Relaxed structures: ScCu2Al3

Superlattices of ScCu2Al3 and ScCu2Ga3 were built with (0001) interfaces. Each has n planes of Al and then n of Ga, and n was varied. Indices refer to the conventional cell of the ordered crystal (P6/mmm). Each stands free: its atoms and lattice relaxed, so the two kinds of layer share one in-plane lattice. The two pure crystals are given unstrained, in the same structure.

Sc2Cu4Al3Ga3 (P6/mmm), 1 + 1 superlattice, unstable to distortion according to a learned potential, relaxed in PBEsol (VASP):
{"group": "P6/mmm", "cell": {"a": 5.162, "c": 7.961}, "sites": [["Al", "3g", 0, 0.5, 0.5], ["Cu", "4h", "1/3", "2/3", 0.2502], ["Ga", "3f", 0, 0.5, 0], ["Sc", "2e", 0, 0, 0.2535]]}

Sc2Cu4Al3Ga3 (P6/mmm), 2 + 2 superlattice, unstable to distortion according to a learned potential, relaxed in r2SCAN (VASP):
{"group": "P6/mmm", "cell": {"a": 5.177, "c": 15.983}, "sites": [["Al", "6i", 0, 0.5, 0.3751], ["Cu", "2c", "1/3", "2/3", 0], ["Cu", "2d", "1/3", "2/3", 0.5], ["Cu", "4h", "1/3", "2/3", 0.2503], ["Ga", "6i", 0, 0.5, 0.1251], ["Sc", "1a", 0, 0, 0], ["Sc", "1b", 0, 0, 0.5], ["Sc", "2e", 0, 0, 0.2538]]}

Sc2Cu4Al3Ga3 (P6/mmm), 2 + 2 superlattice, unstable to distortion according to a learned potential, relaxed in PBEsol (VASP):
{"group": "P6/mmm", "cell": {"a": 5.164, "c": 15.926}, "sites": [["Al", "6i", 0, 0.5, 0.3749], ["Cu", "2c", "1/3", "2/3", 0], ["Cu", "2d", "1/3", "2/3", 0.5], ["Cu", "4h", "1/3", "2/3", 0.25], ["Ga", "6i", 0, 0.5, 0.1249], ["Sc", "1a", 0, 0, 0], ["Sc", "1b", 0, 0, 0.5], ["Sc", "2e", 0, 0, 0.251]]}
